Computed properties of SnC7Si4 (P1)

This crystal was built from Ge2Si (Imma; itself made from Ge by substitution) by replacing 12.5% of the Ge by Sn in an ordered pattern, then replacing Ge by C.

How was it computed?
Our DFT code relaxed the cell in r2SCAN, with our DFT code's soft PAW datasets, plane waves to 500 eV, Gaussian smearing of 0.1 eV. That geometry also served for HLE17 (VASP).

Computing times, on virtual CPUs of a shared AMD EPYC server
Method | k-points | One run
r2SCAN (our DFT code) | 7×7×7 | 3.4 min on 1 CPU
r2SCAN (VASP) | 7×7×7 | not given
HLE17 (VASP) | 7×7×7 | not given
HSE06 (our DFT code) | 7×7×7 | 4.2 min on 6 CPUs
One run is the wall time to compute the 12-atom cell from scratch, at fixed geometry with those k-points, plus any analysis of its bands, orbitals and charges, which differs between methods.

An atom moved by 1.4 Å as the cell relaxed, so its bonds may not be those that it was built with. The cell's proportions changed by 59% as it relaxed. The formation energy's elemental references include diamond-cubic C. HLE17 is the meta-GGA TPSS with its exchange raised by a quarter and its correlation halved, for band gaps. The density of states is a broadened average over interpolated bands, and can be 20% or more from the value at the Fermi level itself.

Where are the atoms?
data_SnC7Si4
_symmetry_space_group_name_H-M 'P1'
_symmetry_Int_Tables_number 1
_cell_length_a 5.254
_cell_length_b 5.706
_cell_length_c 6.1
_cell_angle_alpha 97.97
_cell_angle_beta 114.98
_cell_angle_gamma 104.75
loop_
_atom_site_label
_atom_site_fract_x
_atom_site_fract_y
_atom_site_fract_z
Si1 0.2198 0.4961 0.6432
Si2 0.7865 0.4461 0.8851
Si3 0.1938 0.3254 0.1036
Si4 0.6887 0.4937 0.225
Sn1 0.9059 0.8777 0.7972
C1 0.2279 0.7901 0.5373
C2 0.7896 0.2551 0.4346
C3 0.2448 0.2501 0.414
C4 0.4986 0.9477 0.5909
C5 0.9383 0.8371 0.4346
C6 0.9533 0.0868 0.3937
C7 0.5527 0.1941 0.5407

What does the calculation predict?
Method | Band gap (eV) | Formation energy (eV/atom) | Volume per atom (Å³) | Density of states within 0.4 eV of E_F (states/eV per atom)
r2SCAN | 0.00 | 0.583 | 12.82 | 0.10
HLE17 | 0.25 | n/a | n/a | n/a

It has no band gap in r2SCAN, and the states at the Fermi level are mainly C p and Si p. The machine-learned potential MACE-MPA-0 has no result, as it relaxes the crystal to another structure.

What is known of its stability?
In r2SCAN it is unstable against its elements.